Trigonal AuAgIn2 from first principles

This crystal was modelled from AuCuIn2 (P3m1; itself made from Cu by substitution) by replacing Cu by Ag.

Structure relaxed by PBEsol in the program VASP.

Computing times, on virtual CPUs of a shared Intel Xeon server
Method | k-points | One run
PBEsol (VASP) | 13×13×4 | 59 s on 1 CPU
r2SCAN+rVV10 (VASP) | 13×13×4 | 7.6 min on 1 CPU
One run is the wall time to compute the 4-atom cell from scratch, at fixed geometry with those k-points, plus any analysis of its bands, orbitals and charges, which differs between methods.

A machine-learned potential finds that this structure, once disturbed, distorts and gains at least 53 meV per atom. The Fermi velocity is from interpolated bands, which at times puts it 10 to 20% too low. The density of states is a broadened average over interpolated bands, and can be 20% or more from the value at the Fermi level itself.

Property | PBEsol
Formation energy (eV/atom) | 0.023
Volume per atom (Å³) | 20.66
Density of states at E_F (states/eV per atom) | 0.39
Mean Fermi velocity (10⁵ m/s) | 8.1

It has no band gap in PBEsol. The machine-learned potential MACE-MPA-0 has no result, as its cell changes shape by over a third as it relaxes.

In PBEsol it is unstable against its elements.

The crystal is trigonal, P3m1 (No. 156), with a = 3.231 Å, c = 9.140 Å. Its sites are Ag 1a (0, 0, 0.988); In 1b (1/3, 2/3, 0.231), 1a (0, 0, 0.523); Au 1c (2/3, 1/3, 0.758).